Crystal record: Ru2O2IBr3 (P1)

Ru2O2IBr3 was modelled from NbOBr2 (C2) by replacing 25% of the Br by I in an ordered pattern, then replacing Nb by Ru.

Method
We optimised the atoms and lattice with plane-wave r2SCAN+rVV10 in our DFT code. We then ran the hybrid HSE06 (our DFT code) on the result. For comparison we relaxed it with rVV10 (our DFT code).

Computing times, on virtual CPUs of a shared AMD EPYC server
Method | k-points | One run
r2SCAN+rVV10 (our DFT code) | 9×5×5 | 2.4 min on 1 CPU
r2SCAN+rVV10 (VASP) | 9×5×5 | not given
rVV10 (our DFT code) | 9×5×5 | 1.8 min on 1 CPU
r2SCAN (our DFT code) | 9×5×5 | 94 s on 1 CPU
TM (VASP) | 9×5×5 | not given
HISS (our DFT code) | 5×3×3 | 2.7 min on 1 CPU
HSE06 (our DFT code) | 9×5×5 | 1.9 min on 6 CPUs
PBEsol+DMFT (w2dynamics) | 10×6×6 | not given
One run is the wall time to compute the 8-atom cell from scratch, at fixed geometry with those k-points, plus any analysis of its bands, orbitals and charges, which differs between methods. DMFT's k-points and times are for primitive cells, which can have fewer atoms, and one run covers its bands and all the iterations of its loop.

To within 0.02 Å, the relaxed crystal has the higher symmetry Cm. In a test of crystals so near a higher symmetry, about one in twenty had stopped over 1 meV per atom short of its minimum. The formation energy's elemental references include the Br2 molecule and the I2 molecule. HSE06 tends to make a metal's bands too wide and its moments too large, so a GGA is often nearer to measurement. The density of states is a broadened average over interpolated bands, and can be 20% or more from the value at the Fermi level itself.

Structure
The crystal is triclinic (P1). Its primitive cell in JSON:
{"lattice_angstrom": [[-0.0006, 3.6773, -0.0006], [-7.5652, -0.0014, -0.0093], [1.8637, -1.8396, 6.1924]], "species": ["O", "O", "I", "Br", "Br", "Br", "Ru", "Ru"], "fractional": [[0.525, 0.2531, 0.9946], [0.5263, 0.7449, 0.9972], [0.1774, 0.0745, 0.2989], [0.8905, 0.9303, 0.7256], [0.1647, 0.5671, 0.2738], [0.8844, 0.4311, 0.7137], [0.0263, 0.2529, 0.9971], [0.0273, 0.746, 0.9991]]}

Properties
Method | Formation energy (eV/atom) | Volume per atom (Å³) | Density of states at E_F (states/eV per atom)
r2SCAN+rVV10 | −0.800 | 21.52 | 0.33
HSE06 | n/a | n/a | 0.25
rVV10 | −0.827 | 22.11 | 0.36

It has no band gap in r2SCAN+rVV10. It has none in HSE06 either. Local-orbital LDA in the program SIESTA disagrees on the formation energy, giving −1.112 eV/atom. Dynamical mean-field theory (PBEsol+DMFT in w2dynamics; U = 4.8 eV and J = 0.62 eV on Ru d; a static U of 3 eV on Br p and 3 eV on I p and 8 eV on O p) describes the paramagnet at 600 K. Such results depend on U and J, and some true Mott insulators stay metals. The paramagnet is a Fermi liquid. It has a mass enhancement of 1.2 and no large unscreened d moment.